Crystal record: Sc2ZrGa2 (P4/mbm)

The starting structure is a calculated one from the Alexandria database (agm003013489).

How was it computed?
Our DFT code relaxed the cell in r2SCAN, with our DFT code's soft PAW datasets, plane waves to 500 eV, Gaussian smearing of 0.1 eV. That geometry also served for the hybrid HSE06 (our DFT code). A copy was also relaxed with PBEsol (our DFT code) and the machine-learned potential PET-OMAD-S.

Computing times, on virtual CPUs of a shared AMD EPYC server
Method | k-points | One run
r2SCAN (our DFT code) | 5×5×10 | 48 s on 1 CPU
r2SCAN (VASP) | 5×5×10 | not given
PBEsol (our DFT code) | 5×5×10 | 32 s on 1 CPU
r2SCAN+SOC (our DFT code) | 5×5×10 | 60 s on 2 CPUs
HSE06 (our DFT code) | 5×5×10 | 57 s on 8 CPUs
HISS (our DFT code) | 5×5×10 | 92 s on 8 CPUs
PET-OMAD-S | n/a | under 1 s on 1 CPU
One run is the wall time to compute the 10-atom cell from scratch, at fixed geometry with those k-points, plus any analysis of its bands, orbitals and charges, which differs between methods.

HSE06 tends to make a metal's bands too wide and its moments too large, so a GGA is often nearer to measurement. The density of states is a broadened average over interpolated bands, and can be 20% or more from the value at the Fermi level itself.

What does the calculation predict?
Property | r2SCAN | HSE06 | PBEsol | PET-OMAD-S
Formation energy (eV/atom) | −0.553 | n/a | −0.522 | −0.518
Volume per atom (Å³) | 20.05 | n/a | 19.42 | 19.41
Bulk modulus (GPa) | n/a | n/a | 92 | 79
Density of states at E_F (states/eV per atom) | 1.14 | 0.93 | 1.17 | n/a
Shear modulus (GPa) | n/a | n/a | 50 | 39
Debye temperature from elasticity (K) | n/a | n/a | 374 | 330
Highest phonon at Γ (cm⁻¹) | n/a | n/a | 286 | 280

It has no band gap in r2SCAN, and the states at the Fermi level are mainly Sc d and Zr d. It has none in HSE06 or HISS either.

What is known of its stability?
At 0 K, PBEsol finds no imaginary vibration at the zone centre, though PET-OMAD-S finds it unstable, with imaginary vibration in a supercell of 40 atoms (down to 84i cm⁻¹).

Where are the atoms?
The crystal is tetragonal, P4/mbm (No. 127), with a = 7.626 Å, c = 3.448 Å. Its sites are Sc 4g (0.323, 0.177, 0); Ga 4h (0.123, 0.377, 1/2); Zr 2b (0, 0, 1/2).